Computed properties of TiMoCu (F-43m)

This crystal was derived from TiMoAl (F-43m; itself made from PtAl2 by substitution) by replacing Al by Cu.

Method
VASP relaxed the cell in r2SCAN, with PBE PAW potentials (Ti_sv, Cu, Mo_sv), a 500 eV cutoff, Gaussian smearing of 0.1 eV. A copy was also relaxed with PBEsol (VASP), the machine-learned potential MACE-MPA-0 and LAK (VASP).

Computing times, on virtual CPUs of a shared Intel Xeon server
Method | k-points | One run
r2SCAN (VASP) | 10×10×10 | not given
r2SCAN (GPAW) | 10×10×10 | 2.6 min on 4 CPUs
PBEsol (VASP) | 10×10×10 | not given
LAK (VASP) | 10×10×10 | not given
MACE-MPA-0 | n/a | under 1 s on 1 CPU
One run is the wall time to compute the 3-atom cell from scratch, at fixed geometry with those k-points, plus any analysis of its bands, orbitals and charges, which differs between methods.

A machine-learned potential finds that this structure, once disturbed, distorts and gains at least 958 meV per atom. r2SCAN tends to overstate a metal's moments. The Fermi velocity is from interpolated bands, which at times puts it 10 to 20% too low. The density of states is a broadened average over interpolated bands, and can be 20% or more from the value at the Fermi level itself. Bulk TiMoCu was computed with parallel spins. At its relaxed geometry under PBEsol, the lower of two antiparallel starts ends about 25 meV per magnetic atom higher, and no other order was tried. That test may not hold for r2SCAN, which finds much larger moments.

Properties
Property | r2SCAN | PBEsol | MACE-MPA-0 | LAK
Formation energy (eV/atom) | 0.949 | 1.062 | 0.954 | n/a
Spin moment per atom (μB) | 1.00 | 0.78 | n/a | 1.01
Volume per atom (Å³) | 17.94 | 17.25 | 17.60 | 18.95
Density of states at E_F (states/eV per atom) | 0.38 | 1.42 | n/a | 0.18
Mean Fermi velocity (10⁵ m/s) | 2.3 | 1.9 | n/a | 3.1

It has no band gap in r2SCAN, and the states at the Fermi level are mainly Mo d and Ti d.

Stability
At 0 K, MACE-MPA-0 finds it unstable against strain. In r2SCAN it is unstable against its elements.

Structure
Cubic, F-43m (No. 216), with a = 5.994 Å
Cu 4c (1/4, 1/4, 1/4)
Ti 4d (1/4, 1/4, 3/4)
Mo 4a (0, 0, 0)